Relaxed structures: InSn

In InSn, one In atom in 16 was replaced by Al, Zn or Ge. All runs used one cell of 32 atoms, in which the atoms and the lattice relaxed.

Al substituting for In in InSn (Pm-3m), 1 in 16, relaxed in PBEsol:
{"group": "Fm-3m", "cell": {"a": 14.901}, "sites": [["Al", "4a", 0, 0, 0], ["In", "4b", 0, 0, 0.5], ["In", "8c", 0.25, 0.25, 0.25], ["In", "24d", 0, 0.25, 0.25], ["In", "24e", 0, 0, 0.2558], ["Sn", "32f", 0.1174, 0.1174, 0.1174], ["Sn", "32f", 0.1265, 0.1265, 0.3735]]}

Zn substituting for In in InSn (Pm-3m), 1 in 16, relaxed in PBEsol:
{"group": "Fm-3m", "cell": {"a": 14.892}, "sites": [["In", "4b", 0, 0, 0.5], ["In", "8c", 0.25, 0.25, 0.25], ["In", "24d", 0, 0.25, 0.25], ["In", "24e", 0, 0, 0.2573], ["Sn", "32f", 0.1159, 0.1159, 0.1159], ["Sn", "32f", 0.1274, 0.1274, 0.3726], ["Zn", "4a", 0, 0, 0]]}

Ge substituting for In in InSn (Pm-3m), 1 in 16, relaxed in PBEsol:
{"group": "Fm-3m", "cell": {"a": 14.889}, "sites": [["Ge", "4a", 0, 0, 0], ["In", "4b", 0, 0, 0.5], ["In", "8c", 0.25, 0.25, 0.25], ["In", "24d", 0, 0.25, 0.25], ["In", "24e", 0, 0, 0.2564], ["Sn", "32f", 0.1178, 0.1178, 0.1178], ["Sn", "32f", 0.1269, 0.1269, 0.3731]]}
